Trigonal Eu2SrP2O8 from first principles

This crystal was derived from Ba2SrP2O8 (R-3m) by replacing Ba by Eu.

We optimised the atoms and lattice with plane-wave PBEsol in VASP, keeping the symmetry. We then ran the hybrid HSE06 (VASP) on the result.

Computing times, on virtual CPUs of a shared Intel Xeon server
Method | k-points | One run
PBEsol (VASP) | 5×5×5 | 4.3 min on 4 CPUs
revTPSS (VASP) | 5×5×5 | 18 min on 6 CPUs
HSE06 (VASP) | 3×3×3 | 13 min on 12 CPUs
One run is the wall time to compute the 13-atom cell from scratch, at fixed geometry with those k-points, plus any analysis of its bands, orbitals and charges, which differs between methods.

The formation energy's elemental references include orthorhombic P. PBEsol: Without U the 4f levels lie too near the Fermi level. HSE06: An open 4f shell can settle in one of several states. The spins were started parallel, and another order may lie lower.

{"space_group": "R-3m (No. 166, hexagonal axes)", "abc_angstrom": [5.353, 5.353, 19.611], "angles": [90, 90, 120], "sites": [["O", "18h", 0.1756, 0.3511, 0.1004], ["O", "6c", 0, 0, 0.3281], ["P", "6c", 0, 0, 0.4066], ["Sr", "3a", 0, 0, 0], ["Eu", "6c", 0, 0, 0.2048]]}

Sr has 6 O at 2.56 Å; P has 4 O at 1.54 to 1.56 Å.

Band gap (eV): PBEsol gives 0.81, HSE06 gives 3.39
Formation energy (eV/atom): PBEsol gives −2.962
Spin moment per atom (μB): PBEsol gives 1.08, HSE06 gives 1.08
Volume per atom (Å³): PBEsol gives 12.48
Harmonic-mean electron mass (m_e): PBEsol gives 1.351

In PBEsol the valence edge is mainly Eu f; the conduction edge is mainly Eu d.